Relaxed structures: Sn2PtSe6

In Sn2PtSe6, a fraction x of the Sn atoms was replaced by Mo. Every composition used one cell of 9 atoms with 2 of these sites, and the atoms and the lattice relaxed.

SnMoPtSe6 (Cm), unstable to distortion according to a learned potential, relaxed in rev-vdW-DF2 (VASP):
{"group": "Cm", "cell": {"a": 12.707, "b": 3.658, "c": 8.918, "beta": 96.78}, "sites": [["Mo", "2a", 0.3293, 0, 0.1625], ["Pt", "2a", 0.4976, 0.5, 0.4986], ["Se", "2a", 0.0254, 0.5, 0.3098], ["Se", "2a", 0.1455, 0, 0.0797], ["Se", "2a", 0.1911, 0, 0.6056], ["Se", "2a", 0.3105, 0.5, 0.3648], ["Se", "2a", 0.3754, 0.5, 0.9764], ["Se", "2a", 0.4581, 0, 0.6795], ["Sn", "2a", 0.1671, 0.5, 0.8231]]}

Mo2PtSe6 (C2/m), relaxed in rev-vdW-DF2 (VASP):
{"group": "C2/m", "cell": {"a": 14.003, "b": 3.41, "c": 8.566, "beta": 108.14}, "sites": [["Mo", "4i", 0.1838, 0.5, 0.8826], ["Pt", "2c", 0, 0, 0.5], ["Se", "4i", 0.0094, 0.5, 0.2907], ["Se", "4i", 0.1282, 0, 0.0548], ["Se", "4i", 0.1862, 0, 0.6502]]}
